Relaxed structures: Sr2AlTaO6

Hydrostatic pressure was applied to Sr2AlTaO6. The atoms and the lattice relaxed at each pressure.

Sr2AlTaO6 (P4/mmm), at 2 GPa, relaxed in r2SCAN (VASP):
{"group": "P4/mmm", "cell": {"a": 3.92, "c": 7.778}, "sites": [["Al", "1d", 0.5, 0.5, 0.5], ["O", "2e", 0, 0.5, 0.5], ["O", "2f", 0, 0.5, 0], ["O", "2h", 0.5, 0.5, 0.2516], ["Sr", "2g", 0, 0, 0.2832], ["Ta", "1c", 0.5, 0.5, 0]]}

Sr2AlTaO6 (P4/mmm), at 2 GPa, relaxed in PBEsol (VASP):
{"group": "P4/mmm", "cell": {"a": 3.912, "c": 7.761}, "sites": [["Al", "1d", 0.5, 0.5, 0.5], ["O", "2e", 0, 0.5, 0.5], ["O", "2f", 0, 0.5, 0], ["O", "2h", 0.5, 0.5, 0.2519], ["Sr", "2g", 0, 0, 0.2835], ["Ta", "1c", 0.5, 0.5, 0]]}

Sr2AlTaO6 (P4/mmm), at 4 GPa, relaxed in r2SCAN (VASP):
{"group": "P4/mmm", "cell": {"a": 3.908, "c": 7.746}, "sites": [["Al", "1d", 0.5, 0.5, 0.5], ["O", "2e", 0, 0.5, 0.5], ["O", "2f", 0, 0.5, 0], ["O", "2h", 0.5, 0.5, 0.252], ["Sr", "2g", 0, 0, 0.283], ["Ta", "1c", 0.5, 0.5, 0]]}

Sr2AlTaO6 (P4/mmm), at 4 GPa, relaxed in PBEsol (VASP):
{"group": "P4/mmm", "cell": {"a": 3.9, "c": 7.728}, "sites": [["Al", "1d", 0.5, 0.5, 0.5], ["O", "2e", 0, 0.5, 0.5], ["O", "2f", 0, 0.5, 0], ["O", "2h", 0.5, 0.5, 0.2523], ["Sr", "2g", 0, 0, 0.2832], ["Ta", "1c", 0.5, 0.5, 0]]}

Sr2AlTaO6 (P4/mmm), at 6 GPa, relaxed in r2SCAN (VASP):
{"group": "P4/mmm", "cell": {"a": 3.897, "c": 7.716}, "sites": [["Al", "1d", 0.5, 0.5, 0.5], ["O", "2e", 0, 0.5, 0.5], ["O", "2f", 0, 0.5, 0], ["O", "2h", 0.5, 0.5, 0.2525], ["Sr", "2g", 0, 0, 0.2827], ["Ta", "1c", 0.5, 0.5, 0]]}

Sr2AlTaO6 (P4/mmm), at 6 GPa, relaxed in PBEsol (VASP):
{"group": "P4/mmm", "cell": {"a": 3.889, "c": 7.698}, "sites": [["Al", "1d", 0.5, 0.5, 0.5], ["O", "2e", 0, 0.5, 0.5], ["O", "2f", 0, 0.5, 0], ["O", "2h", 0.5, 0.5, 0.2527], ["Sr", "2g", 0, 0, 0.2829], ["Ta", "1c", 0.5, 0.5, 0]]}

Sr2AlTaO6 (P4/mmm), at 8 GPa, relaxed in r2SCAN (VASP):
{"group": "P4/mmm", "cell": {"a": 3.886, "c": 7.688}, "sites": [["Al", "1d", 0.5, 0.5, 0.5], ["O", "2e", 0, 0.5, 0.5], ["O", "2f", 0, 0.5, 0], ["O", "2h", 0.5, 0.5, 0.2528], ["Sr", "2g", 0, 0, 0.2824], ["Ta", "1c", 0.5, 0.5, 0]]}

Sr2AlTaO6 (P4/mmm), at 8 GPa, relaxed in PBEsol (VASP):
{"group": "P4/mmm", "cell": {"a": 3.877, "c": 7.669}, "sites": [["Al", "1d", 0.5, 0.5, 0.5], ["O", "2e", 0, 0.5, 0.5], ["O", "2f", 0, 0.5, 0], ["O", "2h", 0.5, 0.5, 0.2531], ["Sr", "2g", 0, 0, 0.2826], ["Ta", "1c", 0.5, 0.5, 0]]}
